Monoclinic Mg4CdHgCu2Se8 from first principles

Mg4CdHgCu2Se8 was modelled from Mg2HgZnS4 (R3m; itself made from ZnS by substitution) by replacing S by Se, then replacing 50% of the Hg by Cd in an ordered pattern, then replacing Zn by Cu.

Structure relaxed by r2SCAN in the program VASP. Relaxed separately: PBEsol (VASP) and the machine-learned potential PET-MAD-S 1.6.

Computing times, on virtual CPUs of a shared Intel Xeon server
Method | k-points | One run
r2SCAN (VASP) | 8×5×3 | 4.9 min on 16 CPUs
PBEsol (VASP) | 8×5×3 | 4.7 min on 6 CPUs
HSE06 (VASP) | 4×3×1 | 5.5 min on 16 CPUs
PET-MAD-S 1.6 | n/a | under 1 s on 1 CPU
One run is the wall time to compute the 16-atom cell from scratch, at fixed geometry with those k-points, plus any analysis of its bands, orbitals and charges, which differs between methods.

The density of states is a broadened average over interpolated bands, and can be 20% or more from the value at the Fermi level itself.

The crystal is monoclinic (Pm). Its primitive cell in extended XYZ format, in Å:
16
Lattice="-2.0784 -3.5999 0 -6.2153 3.5884 0.0097 2.0878 -1.2054 -13.595" pbc="T T T"
Mg -6.208 1.184 -6.651
Mg -2.059 1.189 -6.662
Mg 0.01 -0.006 -10.113
Mg -4.133 -0.014 -10.118
Se 0.001 0 -2.814
Se -4.147 -0.006 -2.838
Se -4.132 2.386 -5.815
Se -2.068 -1.206 -5.819
Se 0.008 -2.405 -9.245
Se -2.063 1.191 -9.243
Se 0.021 -0.012 -12.688
Se -4.141 -0.009 -12.689
Cu -4.151 2.397 -3.385
Cu -2.063 -1.209 -3.389
Cd 0.002 -0.001 -0.187
Hg -4.148 -0.005 -0.234

At 0 K, PET-MAD-S 1.6 finds no imaginary vibration in a supercell of 32 atoms.

Property | r2SCAN | PBEsol | PET-MAD-S 1.6
Formation energy (eV/atom) | −0.844 | −0.668 | −0.853
Volume per atom (Å³) | 25.34 | 25.00 | 25.41
Bulk modulus (GPa) | n/a | n/a | 50
Density of states within 0.4 eV of E_F (states/eV per atom) | 0.45 | 0.44 | n/a

It has no band gap in r2SCAN, and the states at the Fermi level are mainly Se p and Cu d.